Orthorhombic HfTa2Rh3Zn6 from first principles

This crystal was built from TaRhZn2 (P4mm) by replacing 33.3% of the Ta by Hf in an ordered pattern.

Method
Our DFT code relaxed the cell in r2SCAN, with our DFT code's soft PAW datasets, plane waves to 500 eV, Gaussian smearing of 0.1 eV. A copy was also relaxed with the hybrid HSE06 (our DFT code) and PBEsol (our DFT code).

Computing times, on virtual CPUs of a shared AMD EPYC server
Method | k-points | One run
r2SCAN (our DFT code) | 8×5×8 | 2.4 min on 1 CPU
PBEsol (our DFT code) | 8×5×8 | 1.9 min on 1 CPU
TM (VASP) | 8×5×8 | not given
r2SCAN+SOC (our DFT code) | 8×5×8 | 1.8 min on 4 CPUs
HSE06 (our DFT code) | 8×5×8 | 86 s on 12 CPUs
HSE12 (our DFT code) | 8×5×8 | 96 s on 12 CPUs
One run is the wall time to compute the 12-atom cell from scratch, at fixed geometry with those k-points, plus any analysis of its bands, orbitals and charges, which differs between methods.

HSE06 tends to make a metal's bands too wide and its moments too large, so a GGA is often nearer to measurement. The density of states is a broadened average over interpolated bands, and can be 20% or more from the value at the Fermi level itself.

Properties
Property | r2SCAN | HSE06 | PBEsol
Formation energy (eV/atom) | −0.328 | −0.393 | −0.299
Volume per atom (Å³) | 15.06 | 15.34 | 14.83
Bulk modulus (GPa) | 150 | n/a | 152
Density of states within 0.4 eV of E_F (states/eV per atom) | 0.45 | 0.33 | 0.50
Shear modulus (GPa) | 63 | n/a | 60
Debye temperature from elasticity (K) | 316 | n/a | 310

It has no band gap in r2SCAN, and the states at the Fermi level are mainly Ta d and Rh d. It has none in HSE06 or HSE12 either.

Stability
At 0 K, PBEsol finds no imaginary vibration at the zone centre. Its r2SCAN energy of mixing from TaRhZn2 and HfRhZn2 in the P4mm structure is +8 meV/atom.

Structure
The crystal is orthorhombic (Cmm2). Its primitive cell in POSCAR format:
HfTa2Rh3Zn6
1.0
-3.0125 -3.0125 0
0 0 -6.6058
6.0464 -3.0339 0
Zn Rh Hf Ta
6 3 1 2
Direct
0 0.5168 0
0.3356 0.5148 0.6712
0.6644 0.5148 0.3288
0.5 0.2813 0
0.8345 0.29 0.6691
0.1655 0.29 0.3309
0.5 0.755 0
0.8315 0.7495 0.6629
0.1685 0.7495 0.3371
0 0.9901 0
0.3272 0.0029 0.6544
0.6728 0.0029 0.3456